Relaxed structures: MgMnTe2

One point defect at a time was put into MgMnTe2: Mg vacancy (site 1 of 3); Mn-on-Mg antisite (site 3 of 3); Te vacancy (site 6 of 6). The perfect cell has 36 atoms. Its lattice was held, and the atoms relaxed.

A neutral Mg vacancy (site 1 of 3) in MgMnTe2 (P3m1), 36-atom cell, spin-polarized, relaxed in PBEsol (Quantum ESPRESSO):
{"group": "P31m", "cell": {"a": 7.809, "c": 21.87}, "sites": [["Mg", "1a", 0, 0, 0.5051], ["Mg", "2b", "1/3", "2/3", 0.5062], ["Mg", "2b", "1/3", "2/3", 0.8454], ["Mg", "3c", 0, 0.6658, 0.3305], ["Mn", "1a", 0, 0, 0.1618], ["Mn", "2b", "1/3", "2/3", 0.1592], ["Mn", "3c", 0, 0.6693, 0.9939], ["Mn", "3c", 0, 0.6739, 0.676], ["Te", "1a", 0, 0, 0.0378], ["Te", "1a", 0, 0, 0.3752], ["Te", "1a", 0, 0, 0.7175], ["Te", "2b", "1/3", "2/3", 0.0342], ["Te", "2b", "1/3", "2/3", 0.3762], ["Te", "2b", "1/3", "2/3", 0.7123], ["Te", "3c", 0, 0.6651, 0.2], ["Te", "3c", 0, 0.6677, 0.5512], ["Te", "3c", 0, 0.698, 0.8752]]}

A neutral Mn-on-Mg antisite (site 3 of 3) in MgMnTe2 (P3m1), 36-atom cell, spin-polarized, relaxed in PBEsol (Quantum ESPRESSO):
{"group": "P31m", "cell": {"a": 7.809, "c": 21.87}, "sites": [["Mg", "1a", 0, 0, 0.8357], ["Mg", "2b", "1/3", "2/3", 0.5027], ["Mg", "2b", "1/3", "2/3", 0.8346], ["Mg", "3c", 0, 0.6683, 0.3321], ["Mn", "1a", 0, 0, 0.1653], ["Mn", "1a", 0, 0, 0.5023], ["Mn", "2b", "1/3", "2/3", 0.1663], ["Mn", "3c", 0, 0.6662, 0.0031], ["Mn", "3c", 0, 0.6678, 0.6688], ["Te", "1a", 0, 0, 0.0408], ["Te", "1a", 0, 0, 0.3785], ["Te", "1a", 0, 0, 0.7075], ["Te", "2b", "1/3", "2/3", 0.0417], ["Te", "2b", "1/3", "2/3", 0.3751], ["Te", "2b", "1/3", "2/3", 0.7063], ["Te", "3c", 0, 0.666, 0.8793], ["Te", "3c", 0, 0.6675, 0.2039], ["Te", "3c", 0, 0.6749, 0.5449]]}

A neutral Te vacancy (site 6 of 6) in MgMnTe2 (P3m1), 36-atom cell, spin-polarized, relaxed in PBEsol (Quantum ESPRESSO):
{"group": "P31m", "cell": {"a": 7.809, "c": 21.87}, "sites": [["Mg", "1a", 0, 0, 0.5039], ["Mg", "1a", 0, 0, 0.8365], ["Mg", "2b", "1/3", "2/3", 0.4975], ["Mg", "2b", "1/3", "2/3", 0.848], ["Mg", "3c", 0, 0.674, 0.3225], ["Mn", "1a", 0, 0, 0.13], ["Mn", "2b", "1/3", "2/3", 0.1625], ["Mn", "3c", 0, 0.6613, 0.6722], ["Mn", "3c", 0, 0.7141, 0.0172], ["Te", "1a", 0, 0, 0.3742], ["Te", "1a", 0, 0, 0.7078], ["Te", "2b", "1/3", "2/3", 0.0387], ["Te", "2b", "1/3", "2/3", 0.3671], ["Te", "2b", "1/3", "2/3", 0.7161], ["Te", "3c", 0, 0.6624, 0.5469], ["Te", "3c", 0, 0.6776, 0.8914], ["Te", "3c", 0, 0.6847, 0.1919]]}
